Relaxed structures: K2HgSnSe4

Biaxial strain was applied to K2HgSnSe4 in the (001) plane. Positive strain is tensile. The atoms and the rest of the lattice relaxed, so that the only stress is the imposed one.

K2HgSnSe4 (I-42m), relaxed in SG4 (VASP):
{"group": "I-42m", "cell": {"a": 8.013, "c": 6.962}, "sites": [["Hg", "2a", 0, 0, 0], ["K", "4c", 0, 0.5, 0], ["Se", "8i", 0.1746, 0.1746, 0.7329], ["Sn", "2b", 0, 0, 0.5]]}

K2HgSnSe4 (I-42m), relaxed in PBEsol+D3(BJ) (GPAW):
{"group": "I-42m", "cell": {"a": 7.77, "c": 6.834}, "sites": [["Hg", "2a", 0, 0, 0], ["K", "4c", 0, 0.5, 0], ["Se", "8i", 0.1808, 0.1808, 0.7337], ["Sn", "2b", 0, 0, 0.5]]}

K2HgSnSe4 (I-42m), relaxed in r2SCAN+rVV10 (VASP):
{"group": "I-42m", "cell": {"a": 8.018, "c": 7.009}, "sites": [["Hg", "2a", 0, 0, 0], ["K", "4c", 0, 0.5, 0], ["Se", "8i", 0.1743, 0.1743, 0.731], ["Sn", "2b", 0, 0, 0.5]]}

K2HgSnSe4 (I-42m), relaxed in r2SCANh (VASP):
{"group": "I-42m", "cell": {"a": 8.114, "c": 7.04}, "sites": [["Hg", "2a", 0, 0, 0], ["K", "4c", 0, 0.5, 0], ["Se", "8i", 0.1709, 0.1709, 0.7305], ["Sn", "2b", 0, 0, 0.5]]}

K2HgSnSe4 (I-42m), -3% biaxial strain in the (001) plane, relaxed in HSE06 (our DFT code):
{"group": "I-42m", "cell": {"a": 7.946, "c": 7.111}, "sites": [["Hg", "2a", 0, 0, 0], ["K", "4c", 0, 0.5, 0], ["Se", "8i", 0.1725, 0.1725, 0.7313], ["Sn", "2b", 0, 0, 0.5]]}

K2HgSnSe4 (I-42m), -3% biaxial strain in the (001) plane, relaxed in PBEsol (our DFT code):
{"group": "I-42m", "cell": {"a": 7.762, "c": 7.032}, "sites": [["Hg", "2a", 0, 0, 0], ["K", "4c", 0, 0.5, 0], ["Se", "8i", 0.1782, 0.1782, 0.7337], ["Sn", "2b", 0, 0, 0.5]]}

K2HgSnSe4 (I-42m), -3% biaxial strain in the (001) plane, relaxed in r2SCAN (our DFT code):
{"group": "I-42m", "cell": {"a": 7.877, "c": 7.119}, "sites": [["Hg", "2a", 0, 0, 0], ["K", "4c", 0, 0.5, 0], ["Se", "8i", 0.175, 0.175, 0.7311], ["Sn", "2b", 0, 0, 0.5]]}

K2HgSnSe4 (I-42m), -3% biaxial strain in the (001) plane, relaxed in SG4 (VASP):
{"group": "I-42m", "cell": {"a": 7.772, "c": 7.026}, "sites": [["Hg", "2a", 0, 0, 0], ["K", "4c", 0, 0.5, 0], ["Se", "8i", 0.1784, 0.1784, 0.7333], ["Sn", "2b", 0, 0, 0.5]]}

K2HgSnSe4 (I-42m), -3% biaxial strain in the (001) plane, relaxed in PBEsol+D3(BJ) (GPAW):
{"group": "I-42m", "cell": {"a": 7.536, "c": 6.925}, "sites": [["Hg", "2a", 0, 0, 0], ["K", "4c", 0, 0.5, 0], ["Se", "8i", 0.184, 0.184, 0.734], ["Sn", "2b", 0, 0, 0.5]]}

K2HgSnSe4 (I-42m), -3% biaxial strain in the (001) plane, relaxed in r2SCAN+rVV10 (VASP):
{"group": "I-42m", "cell": {"a": 7.777, "c": 7.087}, "sites": [["Hg", "2a", 0, 0, 0], ["K", "4c", 0, 0.5, 0], ["Se", "8i", 0.1776, 0.1776, 0.7313], ["Sn", "2b", 0, 0, 0.5]]}

K2HgSnSe4 (I-42m), -3% biaxial strain in the (001) plane, relaxed in r2SCANh (VASP):
{"group": "I-42m", "cell": {"a": 7.871, "c": 7.104}, "sites": [["Hg", "2a", 0, 0, 0], ["K", "4c", 0, 0.5, 0], ["Se", "8i", 0.1744, 0.1744, 0.7308], ["Sn", "2b", 0, 0, 0.5]]}

K2HgSnSe4 (I-42m), -1.5% biaxial strain in the (001) plane, relaxed in HSE06 (our DFT code):
{"group": "I-42m", "cell": {"a": 8.069, "c": 7.084}, "sites": [["Hg", "2a", 0, 0, 0], ["K", "4c", 0, 0.5, 0], ["Se", "8i", 0.1706, 0.1706, 0.7312], ["Sn", "2b", 0, 0, 0.5]]}

K2HgSnSe4 (I-42m), -1.5% biaxial strain in the (001) plane, relaxed in PBEsol (our DFT code):
{"group": "I-42m", "cell": {"a": 7.882, "c": 6.995}, "sites": [["Hg", "2a", 0, 0, 0], ["K", "4c", 0, 0.5, 0], ["Se", "8i", 0.1764, 0.1764, 0.7336], ["Sn", "2b", 0, 0, 0.5]]}

K2HgSnSe4 (I-42m), -1.5% biaxial strain in the (001) plane, relaxed in r2SCAN (our DFT code):
{"group": "I-42m", "cell": {"a": 7.998, "c": 7.083}, "sites": [["Hg", "2a", 0, 0, 0], ["K", "4c", 0, 0.5, 0], ["Se", "8i", 0.1732, 0.1732, 0.7308], ["Sn", "2b", 0, 0, 0.5]]}

K2HgSnSe4 (I-42m), -1.5% biaxial strain in the (001) plane, relaxed in SG4 (VASP):
{"group": "I-42m", "cell": {"a": 7.892, "c": 6.991}, "sites": [["Hg", "2a", 0, 0, 0], ["K", "4c", 0, 0.5, 0], ["Se", "8i", 0.1765, 0.1765, 0.7331], ["Sn", "2b", 0, 0, 0.5]]}

K2HgSnSe4 (I-42m), -1.5% biaxial strain in the (001) plane, relaxed in PBEsol+D3(BJ) (GPAW):
{"group": "I-42m", "cell": {"a": 7.653, "c": 6.877}, "sites": [["Hg", "2a", 0, 0, 0], ["K", "4c", 0, 0.5, 0], ["Se", "8i", 0.1824, 0.1824, 0.7339], ["Sn", "2b", 0, 0, 0.5]]}

K2HgSnSe4 (I-42m), -1.5% biaxial strain in the (001) plane, relaxed in r2SCAN+rVV10 (VASP):
{"group": "I-42m", "cell": {"a": 7.898, "c": 7.046}, "sites": [["Hg", "2a", 0, 0, 0], ["K", "4c", 0, 0.5, 0], ["Se", "8i", 0.176, 0.176, 0.7311], ["Sn", "2b", 0, 0, 0.5]]}

K2HgSnSe4 (I-42m), -1.5% biaxial strain in the (001) plane, relaxed in r2SCANh (VASP):
{"group": "I-42m", "cell": {"a": 7.992, "c": 7.07}, "sites": [["Hg", "2a", 0, 0, 0], ["K", "4c", 0, 0.5, 0], ["Se", "8i", 0.1726, 0.1726, 0.7306], ["Sn", "2b", 0, 0, 0.5]]}

K2HgSnSe4 (I-42m), +1.5% biaxial strain in the (001) plane, relaxed in HSE06 (our DFT code):
{"group": "I-42m", "cell": {"a": 8.314, "c": 7.04}, "sites": [["Hg", "2a", 0, 0, 0], ["K", "4c", 0, 0.5, 0], ["Se", "8i", 0.1668, 0.1668, 0.7308], ["Sn", "2b", 0, 0, 0.5]]}

K2HgSnSe4 (I-42m), +1.5% biaxial strain in the (001) plane, relaxed in PBEsol (our DFT code):
{"group": "I-42m", "cell": {"a": 8.122, "c": 6.934}, "sites": [["Hg", "2a", 0, 0, 0], ["K", "4c", 0, 0.5, 0], ["Se", "8i", 0.1728, 0.1728, 0.7332], ["Sn", "2b", 0, 0, 0.5]]}

K2HgSnSe4 (I-42m), +1.5% biaxial strain in the (001) plane, relaxed in r2SCAN (our DFT code):
{"group": "I-42m", "cell": {"a": 8.242, "c": 7.027}, "sites": [["Hg", "2a", 0, 0, 0], ["K", "4c", 0, 0.5, 0], ["Se", "8i", 0.1696, 0.1696, 0.7306], ["Sn", "2b", 0, 0, 0.5]]}

K2HgSnSe4 (I-42m), +1.5% biaxial strain in the (001) plane, relaxed in SG4 (VASP):
{"group": "I-42m", "cell": {"a": 8.133, "c": 6.938}, "sites": [["Hg", "2a", 0, 0, 0], ["K", "4c", 0, 0.5, 0], ["Se", "8i", 0.1727, 0.1727, 0.7327], ["Sn", "2b", 0, 0, 0.5]]}

K2HgSnSe4 (I-42m), +1.5% biaxial strain in the (001) plane, relaxed in PBEsol+D3(BJ) (GPAW):
{"group": "I-42m", "cell": {"a": 7.886, "c": 6.795}, "sites": [["Hg", "2a", 0, 0, 0], ["K", "4c", 0, 0.5, 0], ["Se", "8i", 0.1792, 0.1792, 0.7335], ["Sn", "2b", 0, 0, 0.5]]}

K2HgSnSe4 (I-42m), +1.5% biaxial strain in the (001) plane, relaxed in r2SCAN+rVV10 (VASP):
{"group": "I-42m", "cell": {"a": 8.138, "c": 6.977}, "sites": [["Hg", "2a", 0, 0, 0], ["K", "4c", 0, 0.5, 0], ["Se", "8i", 0.1726, 0.1726, 0.7308], ["Sn", "2b", 0, 0, 0.5]]}

K2HgSnSe4 (I-42m), +1.5% biaxial strain in the (001) plane, relaxed in r2SCANh (VASP):
{"group": "I-42m", "cell": {"a": 8.236, "c": 7.015}, "sites": [["Hg", "2a", 0, 0, 0], ["K", "4c", 0, 0.5, 0], ["Se", "8i", 0.1691, 0.1691, 0.7303], ["Sn", "2b", 0, 0, 0.5]]}

K2HgSnSe4 (I-42m), +3% biaxial strain in the (001) plane, relaxed in HSE06 (our DFT code):
{"group": "I-42m", "cell": {"a": 8.437, "c": 7.024}, "sites": [["Hg", "2a", 0, 0, 0], ["K", "4c", 0, 0.5, 0], ["Se", "8i", 0.1649, 0.1649, 0.7307], ["Sn", "2b", 0, 0, 0.5]]}

K2HgSnSe4 (I-42m), +3% biaxial strain in the (001) plane, relaxed in PBEsol (our DFT code):
{"group": "I-42m", "cell": {"a": 8.242, "c": 6.911}, "sites": [["Hg", "2a", 0, 0, 0], ["K", "4c", 0, 0.5, 0], ["Se", "8i", 0.1709, 0.1709, 0.7331], ["Sn", "2b", 0, 0, 0.5]]}

K2HgSnSe4 (I-42m), +3% biaxial strain in the (001) plane, relaxed in r2SCAN (our DFT code):
{"group": "I-42m", "cell": {"a": 8.364, "c": 7.004}, "sites": [["Hg", "2a", 0, 0, 0], ["K", "4c", 0, 0.5, 0], ["Se", "8i", 0.1678, 0.1678, 0.7305], ["Sn", "2b", 0, 0, 0.5]]}

K2HgSnSe4 (I-42m), +3% biaxial strain in the (001) plane, relaxed in SG4 (VASP):
{"group": "I-42m", "cell": {"a": 8.253, "c": 6.919}, "sites": [["Hg", "2a", 0, 0, 0], ["K", "4c", 0, 0.5, 0], ["Se", "8i", 0.1707, 0.1707, 0.7325], ["Sn", "2b", 0, 0, 0.5]]}

K2HgSnSe4 (I-42m), +3% biaxial strain in the (001) plane, relaxed in PBEsol+D3(BJ) (GPAW):
{"group": "I-42m", "cell": {"a": 8.003, "c": 6.761}, "sites": [["Hg", "2a", 0, 0, 0], ["K", "4c", 0, 0.5, 0], ["Se", "8i", 0.1775, 0.1775, 0.7333], ["Sn", "2b", 0, 0, 0.5]]}

K2HgSnSe4 (I-42m), +3% biaxial strain in the (001) plane, relaxed in r2SCAN+rVV10 (VASP):
{"group": "I-42m", "cell": {"a": 8.258, "c": 6.948}, "sites": [["Hg", "2a", 0, 0, 0], ["K", "4c", 0, 0.5, 0], ["Se", "8i", 0.1708, 0.1708, 0.7306], ["Sn", "2b", 0, 0, 0.5]]}

K2HgSnSe4 (I-42m), +3% biaxial strain in the (001) plane, relaxed in r2SCANh (VASP):
{"group": "I-42m", "cell": {"a": 8.358, "c": 6.993}, "sites": [["Hg", "2a", 0, 0, 0], ["K", "4c", 0, 0.5, 0], ["Se", "8i", 0.1672, 0.1672, 0.7301], ["Sn", "2b", 0, 0, 0.5]]}

K2HgSnSe4 (I-42m), +3% biaxial strain in the (001) plane, other dimensions held, relaxed in HSE06 (our DFT code):
{"group": "I-42m", "cell": {"a": 8.437, "c": 7.06}, "sites": [["Hg", "2a", 0, 0, 0], ["K", "4c", 0, 0.5, 0], ["Se", "8i", 0.1645, 0.1645, 0.7305], ["Sn", "2b", 0, 0, 0.5]]}

K2HgSnSe4 (I-42m), +3% biaxial strain in the (001) plane, other dimensions held, relaxed in PBEsol (our DFT code):
{"group": "I-42m", "cell": {"a": 8.242, "c": 6.962}, "sites": [["Hg", "2a", 0, 0, 0], ["K", "4c", 0, 0.5, 0], ["Se", "8i", 0.1702, 0.1702, 0.7329], ["Sn", "2b", 0, 0, 0.5]]}

K2HgSnSe4 (I-42m), +3% biaxial strain in the (001) plane, other dimensions held, relaxed in r2SCAN (our DFT code):
{"group": "I-42m", "cell": {"a": 8.364, "c": 7.053}, "sites": [["Hg", "2a", 0, 0, 0], ["K", "4c", 0, 0.5, 0], ["Se", "8i", 0.1672, 0.1672, 0.7303], ["Sn", "2b", 0, 0, 0.5]]}

K2HgSnSe4 (I-42m), +3% biaxial strain in the (001) plane, other dimensions held, relaxed in SG4 (VASP):
{"group": "I-42m", "cell": {"a": 8.253, "c": 6.962}, "sites": [["Hg", "2a", 0, 0, 0], ["K", "4c", 0, 0.5, 0], ["Se", "8i", 0.1702, 0.1702, 0.7324], ["Sn", "2b", 0, 0, 0.5]]}

K2HgSnSe4 (I-42m), +3% biaxial strain in the (001) plane, other dimensions held, relaxed in PBEsol+D3(BJ) (GPAW):
{"group": "I-42m", "cell": {"a": 8.003, "c": 6.834}, "sites": [["Hg", "2a", 0, 0, 0], ["K", "4c", 0, 0.5, 0], ["Se", "8i", 0.1765, 0.1765, 0.7331], ["Sn", "2b", 0, 0, 0.5]]}

K2HgSnSe4 (I-42m), +3% biaxial strain in the (001) plane, other dimensions held, relaxed in r2SCAN+rVV10 (VASP):
{"group": "I-42m", "cell": {"a": 8.258, "c": 7.009}, "sites": [["Hg", "2a", 0, 0, 0], ["K", "4c", 0, 0.5, 0], ["Se", "8i", 0.1701, 0.1701, 0.7304], ["Sn", "2b", 0, 0, 0.5]]}

K2HgSnSe4 (I-42m), +3% biaxial strain in the (001) plane, other dimensions held, relaxed in r2SCANh (VASP):
{"group": "I-42m", "cell": {"a": 8.358, "c": 7.04}, "sites": [["Hg", "2a", 0, 0, 0], ["K", "4c", 0, 0.5, 0], ["Se", "8i", 0.1667, 0.1667, 0.73], ["Sn", "2b", 0, 0, 0.5]]}
